Relaxed structures: VMn2Al5

Films of VMn2Al5 with (100) faces were cut to different thicknesses. Each has the bulk's composition, and bare surfaces. Indices refer to the conventional cell of the ordered crystal (I4/mmm). On the tetragonal axes of the simpler crystal in which Al and V aren't told apart, (100) is of the type {110}. The in-plane lattice was held at the bulk's, and all atoms relaxed.

The (100) surface of VMn2Al5 (I4/mmm), 3.8 Å film, spin-polarized, relaxed in PBEsol (doubtful):
16
Lattice="14.9579 0 0 0 3.8142 0 0 0 14.9072" pbc="T T F"
Al 2.061 0 6.342
Al 12.897 0 6.342
Al 0 1.907 6.382
Al 5.582 0 6.527
Al 9.376 0 6.527
Mn 3.895 1.907 6.594
Mn 11.063 1.907 6.594
V 7.479 1.907 6.783
V 0 0 8.124
Mn 3.584 0 8.314
Mn 11.374 0 8.314
Al 1.897 1.907 8.38
Al 13.061 1.907 8.38
Al 7.479 0 8.526
Al 5.418 1.907 8.565
Al 9.54 1.907 8.565

The (100) surface of VMn2Al5 (I4/mmm), 5.7 Å film, spin-polarized, relaxed in PBEsol:
24
Lattice="14.9579 0 0 0 3.8142 0 0 0 16.8145" pbc="T T F"
Al 2.016 0 6.409
Al 5.553 0 6.375
Al 9.405 0 6.375
Al 12.942 0 6.409
Al 0 1.907 6.456
Mn 3.817 1.907 6.541
Mn 11.14 1.907 6.541
V 7.479 1.907 6.672
V 0 0 8.407
Mn 3.617 0 8.407
Al 7.479 0 8.407
Mn 11.341 0 8.407
Al 1.943 1.907 8.407
Al 5.481 1.907 8.407
Al 9.477 1.907 8.407
Al 13.014 1.907 8.407
V 7.479 1.907 10.142
Mn 3.817 1.907 10.273
Mn 11.14 1.907 10.273
Al 2.016 0 10.406
Al 5.553 0 10.439
Al 9.405 0 10.439
Al 12.942 0 10.406
Al 0 1.907 10.358

The (100) surface of VMn2Al5 (I4/mmm), 7.6 Å film, spin-polarized, relaxed in PBEsol:
32
Lattice="14.9579 0 0 0 3.8142 0 0 0 18.7217" pbc="T T F"
Al 2.005 0 6.4
Al 5.584 0 6.401
Al 9.374 0 6.401
Al 12.952 0 6.4
Al 0 1.907 6.46
Mn 3.824 1.907 6.533
Mn 11.134 1.907 6.533
V 7.479 1.907 6.71
V 0 0 8.428
Mn 3.649 0 8.385
Al 7.479 0 8.436
Mn 11.309 0 8.385
Al 1.994 1.907 8.358
Al 5.466 1.907 8.409
Al 9.492 1.907 8.409
Al 12.963 1.907 8.358
Al 2.013 0 10.313
Al 12.945 0 10.313
Al 0 1.907 10.285
Mn 3.83 1.907 10.336
V 7.479 1.907 10.293
Mn 11.128 1.907 10.336
Al 5.484 0 10.363
Al 9.473 0 10.363
V 0 0 12.012
Mn 3.655 0 12.188
Mn 11.303 0 12.188
Al 7.479 0 12.262
Al 1.895 1.907 12.321
Al 5.473 1.907 12.322
Al 9.484 1.907 12.322
Al 13.063 1.907 12.321

The (100) surface of VMn2Al5 (I4/mmm), 9.5 Å film, spin-polarized, relaxed in PBEsol:
40
Lattice="14.9579 0 0 0 3.8142 0 0 0 20.6289" pbc="T T F"
Al 1.989 0 6.402
Al 5.573 0 6.398
Al 9.385 0 6.398
Al 12.969 0 6.402
Al 0 1.907 6.459
Mn 3.801 1.907 6.526
Mn 11.157 1.907 6.526
V 7.479 1.907 6.719
Mn 3.639 0 8.371
Al 7.479 0 8.443
Mn 11.319 0 8.371
Al 1.984 1.907 8.369
Al 5.449 1.907 8.394
Al 9.509 1.907 8.394
Al 12.974 1.907 8.369
V 0 0 8.465
Al 2.033 0 10.314
Al 5.414 0 10.314
Al 9.544 0 10.314
Al 12.925 0 10.314
Al 0 1.907 10.314
Mn 3.798 1.907 10.314
V 7.479 1.907 10.314
Mn 11.16 1.907 10.314
V 0 0 12.164
Al 7.479 0 12.186
Al 5.449 1.907 12.235
Al 9.509 1.907 12.235
Mn 3.639 0 12.258
Mn 11.319 0 12.258
Al 1.984 1.907 12.26
Al 12.974 1.907 12.26
V 7.479 1.907 13.91
Mn 3.801 1.907 14.103
Mn 11.157 1.907 14.103
Al 1.989 0 14.227
Al 5.573 0 14.231
Al 9.385 0 14.231
Al 12.969 0 14.227
Al 0 1.907 14.17
